Relaxed structures: La2CuGa4Al3

One point defect at a time was put into La2CuGa4Al3: Al vacancy (5-fold site); La vacancy. The perfect cell has 30 atoms. Its lattice was held, and the atoms relaxed.

La2CuGa4Al3 (P-4m2), relaxed in r2SCAN:
{"group": "P-4m2", "cell": {"a": 4.339, "c": 10.578}, "sites": [["Al", "1b", 0.5, 0.5, 0], ["Al", "2g", 0, 0.5, 0.3652], ["Cu", "1a", 0, 0, 0], ["Ga", "1c", 0.5, 0.5, 0.5], ["Ga", "1d", 0, 0, 0.5], ["Ga", "2g", 0, 0.5, 0.1287], ["La", "2g", 0, 0.5, 0.7522]]}

La2CuGa4Al3 (P-4m2), relaxed in PBEsol:
{"group": "P-4m2", "cell": {"a": 4.287, "c": 10.56}, "sites": [["Al", "1b", 0.5, 0.5, 0], ["Al", "2g", 0, 0.5, 0.3634], ["Cu", "1a", 0, 0, 0], ["Ga", "1c", 0.5, 0.5, 0.5], ["Ga", "1d", 0, 0, 0.5], ["Ga", "2g", 0, 0.5, 0.1286], ["La", "2g", 0, 0.5, 0.752]]}

A neutral Al vacancy (5-fold site) in La2CuGa4Al3 (P-4m2), 30-atom cell, relaxed in r2SCAN:
29
Lattice="4.3387 4.3387 0 -4.3387 8.6774 0 0 0 10.5776" pbc="T T T"
Ga 2.169 4.339 1.337
Ga -2.161 8.677 1.358
Ga 2.161 8.678 1.358
La 0 2.169 2.579
La 0.007 6.509 2.636
La -0.007 10.846 2.636
Al -2.118 4.3 3.906
Al 2.169 4.339 3.916
Al -2.221 8.716 3.906
Ga -2.169 6.508 5.272
Ga 0 8.677 5.273
Ga -0.015 0.273 5.441
Ga 1.953 2.184 5.403
Ga 0.015 4.066 5.441
Ga 2.386 6.494 5.403
Al 0.067 6.421 6.623
Al -0.067 10.933 6.623
La -2.154 8.673 7.919
La 2.154 8.681 7.919
La 2.169 4.339 7.961
Ga 0 2.169 9.021
Ga 0.017 6.498 9.208
Ga -0.017 10.857 9.208
Al 2.096 2.156 10.544
Al 2.243 6.522 10.544
Cu 0.023 0.059 10.552
Cu -0.023 4.28 10.552
Al -2.169 6.508 10.562
Cu 0 8.677 10.566

A neutral Al vacancy (5-fold site) in La2CuGa4Al3 (P-4m2), 30-atom cell, relaxed in PBEsol:
29
Lattice="4.2874 4.2874 0 -4.2874 8.5748 0 0 0 10.5598" pbc="T T T"
Ga 2.144 4.287 1.339
Ga -2.143 8.589 1.347
Ga 2.143 8.561 1.347
La 0 2.144 2.619
La 0.004 6.439 2.614
La -0.004 10.71 2.614
Al -2.089 4.251 3.878
Al 2.144 4.287 3.912
Al -2.198 8.612 3.878
Ga -2.144 6.431 5.267
Ga 0 8.575 5.264
Ga 1.934 2.148 5.424
Ga 2.353 6.427 5.424
Ga -0.005 0.267 5.464
Ga 0.005 4.02 5.464
Al 0.058 6.355 6.656
Al -0.058 10.794 6.656
La 2.144 4.287 7.935
La -2.111 8.553 7.92
La 2.111 8.596 7.92
Ga 0 2.144 8.806
Ga 0.05 6.401 9.234
Ga -0.05 10.748 9.234
Cu 0.013 0.125 10.517
Al 1.965 2.143 10.501
Cu -0.013 4.163 10.517
Al -2.144 6.431 10.548
Al 2.323 6.432 10.501
Cu 0 8.575 10.556

A neutral La vacancy in La2CuGa4Al3 (P-4m2), 30-atom cell, relaxed in r2SCAN:
29
Lattice="4.3387 4.3387 0 -4.3387 8.6774 0 0 0 10.5776" pbc="T T T"
Cu 0 8.677 0.022
Al 2.079 2.117 0.065
Al 2.26 6.561 0.065
Ga 2.169 4.339 1.263
Ga -2.175 4.367 1.38
Ga -2.164 8.65 1.38
La 0.009 6.515 2.643
La -0.009 10.84 2.643
Al 2.169 4.339 3.75
Al -2.078 4.262 3.877
Al -2.261 8.754 3.877
Ga 2.165 2.231 5.281
Ga 0.07 4.335 5.284
Ga 4.268 4.343 5.284
Ga 2.174 6.446 5.281
Ga -2.169 6.508 5.273
Ga 0 8.677 5.267
Al 0 2.169 6.706
Al 0.004 6.507 6.725
Al -0.004 10.848 6.725
La -2.164 4.335 7.943
La -2.175 8.681 7.943
La 2.169 4.339 8.025
Ga 0 2.169 9.189
Ga 0.035 6.524 9.247
Ga -0.035 10.831 9.247
Cu -0.076 4.324 10.542
Cu -4.262 8.692 10.542
Al -2.169 6.508 10.576

A neutral La vacancy in La2CuGa4Al3 (P-4m2), 30-atom cell, relaxed in PBEsol:
29
Lattice="4.2874 4.2874 0 -4.2874 8.5748 0 0 0 10.5598" pbc="T T T"
Cu 0 8.575 0.026
Al 2.073 2.085 0.052
Al 2.214 6.49 0.052
Ga 2.144 4.287 1.256
Ga -2.145 4.319 1.384
Ga -2.142 8.544 1.384
La 0.001 6.446 2.639
La -0.001 10.704 2.639
Al 2.144 4.287 3.725
Al -2.044 4.202 3.855
Al -2.244 8.66 3.855
Ga 0 8.575 5.246
Ga 2.155 2.208 5.285
Ga 0.072 4.301 5.288
Ga 4.215 4.274 5.288
Ga -2.144 6.431 5.255
Ga 2.132 6.366 5.285
Al 0 2.144 6.708
Al -0.007 6.444 6.738
Al 0.007 10.706 6.738
La -2.135 4.284 7.93
La -2.152 8.578 7.93
La 2.144 4.287 8.006
Ga 0 2.144 9.176
Ga 0.032 6.452 9.226
Ga -0.032 10.698 9.226
Cu -0.071 4.288 10.518
Cu -4.217 8.575 10.518
Al -2.144 6.431 10.553
